Crystal record: Hf5TiN6 (P-3m1)

The starting structure is that of HfN (Fm-3m), with 1/6 of the Hf replaced by Ti in one ordered arrangement.

PBE: plane-wave DFT (VASP), gave the structure
PET-OMat-S: machine-learned potential, relaxed for itself
r2SCAN: meta-GGA DFT (our DFT code), relaxed for itself
RPBE: plane-wave DFT (our DFT code), relaxed for itself

Computing times, on virtual CPUs of a shared Intel Xeon (Granite Rapids) server
Method | k-points | One run
PBE (VASP) | 12×12×2 | not given
RPBE (our DFT code) | 12×12×2 | 29 s on 1 CPU
r2SCAN (our DFT code) | 12×12×2 | 44 s on 2 CPUs
PET-OMat-S | n/a | under 1 s on 1 CPU
One run is the wall time to compute the 12-atom cell from scratch, at fixed geometry with those k-points, plus any analysis of its bands, orbitals and charges, which differs between methods.

The density of states is a broadened average over interpolated bands, and can be 20% or more from the value at the Fermi level itself.

Formation energy (eV/atom): PBE gives −1.742, PET-OMat-S gives −1.794, r2SCAN gives −1.881, RPBE gives −1.464
Bulk modulus (GPa): PET-OMat-S gives 251, r2SCAN gives 278, RPBE gives 246
Density of states within 0.4 eV of E_F (states/eV per atom): PBE gives 0.32, r2SCAN gives 0.31, RPBE gives 0.33
Shear modulus (GPa): PET-OMat-S gives 142, r2SCAN gives 172, RPBE gives 152

At 0 K, PBE in our DFT code finds no imaginary vibration at the zone centre.

The crystal is trigonal (P-3m1). Its primitive cell in extended XYZ format, in Å:
12
Lattice="3.1826 0 0 -1.5913 2.7563 0 0 0 15.5185" pbc="T T T"
N 0 0 3.801
N 1.591 0.919 1.214
N 0 1.838 14.304
N 0 0 11.717
N 1.591 0.919 9.076
N 0 1.838 6.442
Ti 0 0 0
Hf 1.591 0.919 5.132
Hf 0 1.838 2.476
Hf 1.591 0.919 13.043
Hf 0 1.838 10.387
Hf 0 0 7.759